Relaxed structures: OsAs2

In OsAs2, every As atom was replaced by P, Sb or Bi. Each began in the structure of OsAs2, and the atoms and the lattice relaxed within its symmetry.

OsAs2 (Pnnm), relaxed in LAK (VASP):
{"group": "Pnnm", "cell": {"a": 5.456, "b": 6.263, "c": 3.082}, "sites": [["As", "4g", 0.172, 0.3669, 0], ["Os", "2a", 0, 0, 0]]}

OsP2 (Pnnm), relaxed in LAK (VASP):
{"group": "Pnnm", "cell": {"a": 5.107, "b": 5.935, "c": 2.97}, "sites": [["Os", "2a", 0, 0, 0], ["P", "4g", 0.1626, 0.3743, 0]]}

OsSb2 (Pnnm), relaxed in LAK (VASP):
{"group": "Pnnm", "cell": {"a": 6.019, "b": 6.793, "c": 3.303}, "sites": [["Os", "2a", 0, 0, 0], ["Sb", "4g", 0.1835, 0.3589, 0]]}

OsBi2 (Pnnm), relaxed in PBEsol (Quantum ESPRESSO):
{"group": "Pnnm", "cell": {"a": 6.209, "b": 6.94, "c": 3.32}, "sites": [["Bi", "4g", 0.1854, 0.3544, 0], ["Os", "2a", 0, 0, 0]]}

OsBi2 (Pnnm), relaxed in LAK (VASP):
{"group": "Pnnm", "cell": {"a": 6.294, "b": 7.098, "c": 3.445}, "sites": [["Bi", "4g", 0.1882, 0.3559, 0], ["Os", "2a", 0, 0, 0]]}

OsP2 (Pnnm), held on the lattice of OsAs2, relaxed in r2SCAN (VASP):
{"group": "Pnnm", "cell": {"a": 5.423, "b": 6.21, "c": 3.042}, "sites": [["Os", "2a", 0, 0, 0], ["P", "4g", 0.1696, 0.3733, 0]]}

OsP2 (Pnnm), held on the lattice of OsAs2, relaxed in PBEsol (Quantum ESPRESSO):
{"group": "Pnnm", "cell": {"a": 5.422, "b": 6.185, "c": 3.007}, "sites": [["Os", "2a", 0, 0, 0], ["P", "4g", 0.1696, 0.371, 0]]}

OsP2 (Pnnm), held on the lattice of OsAs2, relaxed in LAK (VASP):
{"group": "Pnnm", "cell": {"a": 5.457, "b": 6.263, "c": 3.082}, "sites": [["Os", "2a", 0, 0, 0], ["P", "4g", 0.1691, 0.3759, 0]]}
